Relaxed structures: Fe3Ga

In Fe3Ga, one Ga atom in 8 was replaced by Al, Ge or Hg. All runs used one cell of 32 atoms, in which the atoms and the lattice relaxed.

Fe3Ga (Fm-3m), spin-polarized, relaxed in r2SCAN (our DFT code):
{"group": "Fm-3m", "cell": {"a": 5.795}, "sites": [["Fe", "4a", 0, 0, 0], ["Fe", "8c", 0.25, 0.25, 0.25], ["Ga", "4b", 0, 0, 0.5]]}

Fe3Ga (Fm-3m), spin-polarized, relaxed in LDA (our DFT code):
{"group": "Fm-3m", "cell": {"a": 5.594}, "sites": [["Fe", "4a", 0, 0, 0], ["Fe", "8c", 0.25, 0.25, 0.25], ["Ga", "4b", 0, 0, 0.5]]}

Fe3Ga (Fm-3m), spin-polarized, relaxed in r2SCAN+rVV10 (our DFT code):
{"group": "Fm-3m", "cell": {"a": 5.772}, "sites": [["Fe", "4a", 0, 0, 0], ["Fe", "8c", 0.25, 0.25, 0.25], ["Ga", "4b", 0, 0, 0.5]]}

Al substituting for Ga in Fe3Ga (Fm-3m), 1 in 8, spin-polarized, relaxed in r2SCAN (our DFT code):
{"group": "Fm-3m", "cell": {"a": 11.583}, "sites": [["Al", "4a", 0, 0, 0], ["Fe", "8c", 0.25, 0.25, 0.25], ["Fe", "24e", 0, 0, 0.2499], ["Fe", "32f", 0.125, 0.125, 0.375], ["Fe", "32f", 0.1251, 0.1251, 0.1251], ["Ga", "4b", 0, 0, 0.5], ["Ga", "24d", 0, 0.25, 0.25]]}

Al substituting for Ga in Fe3Ga (Fm-3m), 1 in 8, spin-polarized, relaxed in PBEsol (Quantum ESPRESSO):
{"group": "Fm-3m", "cell": {"a": 11.335}, "sites": [["Al", "4a", 0, 0, 0], ["Fe", "8c", 0.25, 0.25, 0.25], ["Fe", "24e", 0, 0, 0.2492], ["Fe", "32f", 0.1249, 0.1249, 0.3751], ["Fe", "32f", 0.125, 0.125, 0.125], ["Ga", "4b", 0, 0, 0.5], ["Ga", "24d", 0, 0.25, 0.25]]}

Al substituting for Ga in Fe3Ga (Fm-3m), 1 in 8, spin-polarized, relaxed in LDA (our DFT code):
{"group": "Fm-3m", "cell": {"a": 11.185}, "sites": [["Al", "4a", 0, 0, 0], ["Fe", "8c", 0.25, 0.25, 0.25], ["Fe", "24e", 0, 0, 0.2493], ["Fe", "32f", 0.1249, 0.1249, 0.3751], ["Fe", "32f", 0.125, 0.125, 0.125], ["Ga", "4b", 0, 0, 0.5], ["Ga", "24d", 0, 0.25, 0.25]]}

Al substituting for Ga in Fe3Ga (Fm-3m), 1 in 8, spin-polarized, relaxed in r2SCAN+rVV10 (our DFT code):
{"group": "Fm-3m", "cell": {"a": 11.54}, "sites": [["Al", "4b", 0, 0, 0.5], ["Fe", "8c", 0.25, 0.25, 0.25], ["Fe", "24e", 0, 0, 0.2502], ["Fe", "32f", 0.125, 0.125, 0.125], ["Fe", "32f", 0.1252, 0.1252, 0.3748], ["Ga", "4a", 0, 0, 0], ["Ga", "24d", 0, 0.25, 0.25]]}

Ge substituting for Ga in Fe3Ga (Fm-3m), 1 in 8, spin-polarized, relaxed in r2SCAN (our DFT code):
{"group": "Fm-3m", "cell": {"a": 11.576}, "sites": [["Fe", "8c", 0.25, 0.25, 0.25], ["Fe", "24e", 0, 0, 0.2496], ["Fe", "32f", 0.1247, 0.1247, 0.3753], ["Fe", "32f", 0.1249, 0.1249, 0.1249], ["Ga", "4a", 0, 0, 0], ["Ga", "24d", 0, 0.25, 0.25], ["Ge", "4b", 0, 0, 0.5]]}

Ge substituting for Ga in Fe3Ga (Fm-3m), 1 in 8, spin-polarized, relaxed in PBEsol (Quantum ESPRESSO):
{"group": "Fm-3m", "cell": {"a": 11.328}, "sites": [["Fe", "8c", 0.25, 0.25, 0.25], ["Fe", "24e", 0, 0, 0.2509], ["Fe", "32f", 0.1241, 0.1241, 0.1241], ["Fe", "32f", 0.125, 0.125, 0.375], ["Ga", "4b", 0, 0, 0.5], ["Ga", "24d", 0, 0.25, 0.25], ["Ge", "4a", 0, 0, 0]]}

Ge substituting for Ga in Fe3Ga (Fm-3m), 1 in 8, spin-polarized, relaxed in LDA (our DFT code):
{"group": "Fm-3m", "cell": {"a": 11.181}, "sites": [["Fe", "8c", 0.25, 0.25, 0.25], ["Fe", "24e", 0, 0, 0.2512], ["Fe", "32f", 0.1241, 0.1241, 0.1241], ["Fe", "32f", 0.125, 0.125, 0.375], ["Ga", "4b", 0, 0, 0.5], ["Ga", "24d", 0, 0.25, 0.25], ["Ge", "4a", 0, 0, 0]]}

Ge substituting for Ga in Fe3Ga (Fm-3m), 1 in 8, spin-polarized, relaxed in r2SCAN+rVV10 (our DFT code):
{"group": "Fm-3m", "cell": {"a": 11.533}, "sites": [["Fe", "8c", 0.25, 0.25, 0.25], ["Fe", "24e", 0, 0, 0.2504], ["Fe", "32f", 0.1247, 0.1247, 0.1247], ["Fe", "32f", 0.1249, 0.1249, 0.3751], ["Ga", "4b", 0, 0, 0.5], ["Ga", "24d", 0, 0.25, 0.25], ["Ge", "4a", 0, 0, 0]]}

Hg substituting for Ga in Fe3Ga (Fm-3m), 1 in 8, spin-polarized, relaxed in r2SCAN (our DFT code):
{"group": "Fm-3m", "cell": {"a": 11.668}, "sites": [["Fe", "8c", 0.25, 0.25, 0.25], ["Fe", "24e", 0, 0, 0.2511], ["Fe", "32f", 0.1249, 0.1249, 0.3751], ["Fe", "32f", 0.1285, 0.1285, 0.1285], ["Ga", "4b", 0, 0, 0.5], ["Ga", "24d", 0, 0.25, 0.25], ["Hg", "4a", 0, 0, 0]]}

Hg substituting for Ga in Fe3Ga (Fm-3m), 1 in 8, spin-polarized, relaxed in PBEsol (Quantum ESPRESSO):
{"group": "Fm-3m", "cell": {"a": 11.413}, "sites": [["Fe", "8c", 0.25, 0.25, 0.25], ["Fe", "24e", 0, 0, 0.2508], ["Fe", "32f", 0.1253, 0.1253, 0.3747], ["Fe", "32f", 0.1293, 0.1293, 0.1293], ["Ga", "4b", 0, 0, 0.5], ["Ga", "24d", 0, 0.25, 0.25], ["Hg", "4a", 0, 0, 0]]}

Hg substituting for Ga in Fe3Ga (Fm-3m), 1 in 8, spin-polarized, relaxed in LDA (our DFT code):
{"group": "Fm-3m", "cell": {"a": 11.262}, "sites": [["Fe", "8c", 0.25, 0.25, 0.25], ["Fe", "24e", 0, 0, 0.2508], ["Fe", "32f", 0.1252, 0.1252, 0.3748], ["Fe", "32f", 0.1296, 0.1296, 0.1296], ["Ga", "4b", 0, 0, 0.5], ["Ga", "24d", 0, 0.25, 0.25], ["Hg", "4a", 0, 0, 0]]}

Hg substituting for Ga in Fe3Ga (Fm-3m), 1 in 8, spin-polarized, relaxed in r2SCAN+rVV10 (our DFT code):
{"group": "Fm-3m", "cell": {"a": 11.622}, "sites": [["Fe", "8c", 0.25, 0.25, 0.25], ["Fe", "24e", 0, 0, 0.251], ["Fe", "32f", 0.1249, 0.1249, 0.3751], ["Fe", "32f", 0.1285, 0.1285, 0.1285], ["Ga", "4b", 0, 0, 0.5], ["Ga", "24d", 0, 0.25, 0.25], ["Hg", "4a", 0, 0, 0]]}
